Pb2F2ClBr (P4mm)

The starting structure is that of BaFBr (P4/nmm), with half of the Br replaced by Cl and Ba replaced by Pb in one ordered arrangement.

Method
The geometry is from PBE (420 eV cutoff) under symmetry constraints. Single-point runs followed with the hybrid HSE06 and r2SCAN. Values from the machine-learned potential PET-MAD-S 1.6 follow a separate relaxation.

Computing times, on virtual CPUs of a shared Intel Xeon (Granite Rapids) server
Method | k-points | One run
PBE | 6×6×3 | 19 s on 1 CPU
r2SCAN | 6×6×3 | 22 s on 1 CPU
HSE06 | 3×3×2 | 59 s on 1 CPU
PET-MAD-S 1.6 | n/a | under 1 s on 1 CPU
One run is the wall time to compute the 6-atom cell from scratch, at fixed geometry with those k-points, plus any analysis of its bands, orbitals and charges, which differs between methods.

Spin-orbit coupling is left out of the properties listed below, though the crystal holds Pb. The formation energy's elemental references include the Br2 molecule.

Structure
data_Pb2F2ClBr
_symmetry_space_group_name_H-M 'P4mm'
_symmetry_Int_Tables_number 99
_cell_length_a 4.158
_cell_length_b 4.158
_cell_length_c 7.789
_cell_angle_alpha 90
_cell_angle_beta 90
_cell_angle_gamma 90
loop_
_atom_site_label
_atom_site_fract_x
_atom_site_fract_y
_atom_site_fract_z
F1 0 0.5 0.9968
Cl1 0 0 0.6664
Br1 0.5 0.5 0.358
Pb1 0 0 0.1851
Pb2 0.5 0.5 0.7969

Properties
Property | Method and value
Band gap (eV) | PBE gives 3.02, HSE06 gives 4.08, r2SCAN gives 3.46
Formation energy (eV/atom) | PBE gives −1.759, PET-MAD-S 1.6 gives −1.997
Volume per atom (Å³) | PBE gives 22.44, PET-MAD-S 1.6 gives 21.60
Bulk modulus (GPa) | PBE gives 33, PET-MAD-S 1.6 gives 45
Harmonic-mean electron mass (m_e) | PBE gives 0.456, r2SCAN gives 0.456
Harmonic-mean hole mass (m_e) | PBE gives 1.36
Mean electronic permittivity | PBE gives 4.77, r2SCAN gives 4.43

In PBE the gap is direct; the valence edge is mainly Br p and Cl p; the conduction edge is mainly Pb p.

Stability
At 0 K, PBE finds no imaginary vibration at the zone centre.